Relaxed structures: FeCo2Ni2

The amount of Au in FeCo2Ni2 was varied, by putting it in place of one Ni atom (next to 4 Fe and 8 Ni) in cells of 25 and 10 atoms. In each cell the atoms and the lattice relaxed.

FeCo2Ni2 (I4mm), spin-polarized, relaxed in r2SCAN+rVV10:
{"group": "I4mm", "cell": {"a": 2.468, "c": 17.648}, "sites": [["Co", "2a", 0, 0, 0.2008], ["Co", "2a", 0, 0, 0.604], ["Fe", "2a", 0, 0, 0.999], ["Ni", "2a", 0, 0, 0.3973], ["Ni", "2a", 0, 0, 0.7988]]}

FeCo2Ni2 (I4mm), spin-polarized, relaxed in HSE06:
{"group": "I4mm", "cell": {"a": 2.515, "c": 17.996}, "sites": [["Co", "2a", 0, 0, 0.2037], ["Co", "2a", 0, 0, 0.603], ["Fe", "2a", 0, 0, 0.9972], ["Ni", "2a", 0, 0, 0.3957], ["Ni", "2a", 0, 0, 0.8003]]}

Au substituting for Ni (next to 4 Fe and 8 Ni) in FeCo2Ni2 (I4mm), 10% Au, spin-polarized, relaxed in r2SCAN:
{"group": "I4", "cell": {"a": 5.587, "c": 17.886}, "sites": [["Au", "2a", 0, 0, 0.0034], ["Co", "2a", 0, 0, 0.1995], ["Co", "2a", 0, 0, 0.7958], ["Co", "8c", 0.0993, 0.299, 0.2946], ["Co", "8c", 0.0999, 0.2991, 0.7005], ["Fe", "2a", 0, 0, 0.3995], ["Fe", "8c", 0.1036, 0.3056, 0.8974], ["Ni", "2a", 0, 0, 0.6025], ["Ni", "8c", 0.0876, 0.2954, 0.5024], ["Ni", "8c", 0.1038, 0.3071, 0.1049]]}

Au substituting for Ni (next to 4 Fe and 8 Ni) in FeCo2Ni2 (I4mm), 10% Au, spin-polarized, relaxed in PBEsol:
{"group": "I4", "cell": {"a": 5.543, "c": 17.612}, "sites": [["Au", "2a", 0, 0, 0.0021], ["Co", "2a", 0, 0, 0.2008], ["Co", "2a", 0, 0, 0.797], ["Co", "8c", 0.099, 0.2992, 0.2959], ["Co", "8c", 0.1001, 0.2992, 0.7018], ["Fe", "2a", 0, 0, 0.3986], ["Fe", "8c", 0.1036, 0.306, 0.8964], ["Ni", "2a", 0, 0, 0.6027], ["Ni", "8c", 0.088, 0.2963, 0.5006], ["Ni", "8c", 0.1035, 0.3067, 0.105]]}

Au substituting for Ni (next to 4 Fe and 8 Ni) in FeCo2Ni2 (I4mm), 10% Au, spin-polarized, relaxed in r2SCAN+rVV10:
{"group": "I4", "cell": {"a": 5.57, "c": 17.802}, "sites": [["Au", "2a", 0, 0, 0.0033], ["Co", "2a", 0, 0, 0.1995], ["Co", "2a", 0, 0, 0.7959], ["Co", "8c", 0.0993, 0.299, 0.2946], ["Co", "8c", 0.0999, 0.2991, 0.7006], ["Fe", "2a", 0, 0, 0.3994], ["Fe", "8c", 0.1036, 0.3055, 0.8973], ["Ni", "2a", 0, 0, 0.6025], ["Ni", "8c", 0.0878, 0.2955, 0.5024], ["Ni", "8c", 0.1038, 0.3071, 0.1048]]}

Au substituting for Ni (next to 4 Fe and 8 Ni) in FeCo2Ni2 (I4mm), 25% Au, spin-polarized, relaxed in r2SCAN:
10
Lattice="-2.542 2.542 0 2.5408 2.5408 0 1.271 -1.271 -8.9661" pbc="T T T"
Ni 0 0 -7.151
Au -0.001 2.541 -7.117
Ni -1.271 1.271 -5.218
Ni 1.27 1.27 -5.218
Co 0 0 -3.54
Co -0.001 2.541 -3.547
Co -1.271 1.271 -1.911
Co 1.27 1.27 -1.911
Fe 0 0 -0.125
Fe -0.001 2.541 -0.126

Au substituting for Ni (next to 4 Fe and 8 Ni) in FeCo2Ni2 (I4mm), 25% Au, spin-polarized, relaxed in PBEsol:
10
Lattice="-2.514 2.514 0 2.5139 2.5139 0 1.257 -1.257 -8.8877" pbc="T T T"
Ni 0 0 -7.121
Au 0 2.514 -7.075
Ni -1.257 1.257 -5.178
Ni 1.257 1.257 -5.178
Co 0 0 -3.5
Co 0 2.514 -3.503
Co -1.257 1.257 -1.87
Co 1.257 1.257 -1.869
Fe 0 0 -0.128
Fe 0 2.514 -0.128

Au substituting for Ni (next to 4 Fe and 8 Ni) in FeCo2Ni2 (I4mm), 25% Au, spin-polarized, relaxed in r2SCAN+rVV10:
10
Lattice="-2.5328 2.5328 0 2.5318 2.5318 0 1.2664 -1.2664 -8.9318" pbc="T T T"
Ni 0 0 -7.122
Au -0.001 2.532 -7.091
Ni -1.266 1.266 -5.2
Ni 1.266 1.266 -5.2
Co 0 0 -3.528
Co -0.001 2.532 -3.534
Co -1.266 1.266 -1.903
Co 1.266 1.266 -1.903
Fe 0 0 -0.123
Fe -0.001 2.532 -0.124
